Relaxed structures: Zn

The outermost plane of Zn on both faces of a (0001) film of Zn was replaced by Al, Ag or Hg. The film has 3 atoms in its cell. They relaxed, at the in-plane lattice that an earlier step gave it.

A (0001) film of Zn, about 7 Å thick, relaxed in PBE (GPAW):
3
Lattice="2.6325 0 0 -1.3163 2.2798 0 0 0 17.9422" pbc="T T F"
Zn 1.316 0.76 6.451
Zn 0 1.52 8.971
Zn 1.316 0.76 11.491

A (0001) film of Zn, about 7 Å thick, with Al for the outermost Zn, relaxed in PBE (GPAW):
3
Lattice="2.6325 0 0 -1.3163 2.2798 0 0 0 18.0622" pbc="T T F"
Al 1.316 0.76 6.608
Zn 0 1.52 9.031
Al 1.316 0.76 11.454

A (0001) film of Zn, about 7 Å thick, with Ag for the outermost Zn, relaxed in PBE (GPAW):
3
Lattice="2.6325 0 0 -1.3163 2.2798 0 0 0 18.0622" pbc="T T F"
Ag 1.316 0.76 6.35
Zn 0 1.52 9.031
Ag 1.316 0.76 11.712

A (0001) film of Zn, about 7 Å thick, with Hg for the outermost Zn, relaxed in PBE (GPAW):
3
Lattice="2.6325 0 0 -1.3163 2.2798 0 0 0 18.0622" pbc="T T F"
Hg 1.316 0.76 5.886
Zn 0 1.52 9.031
Hg 1.316 0.76 12.177
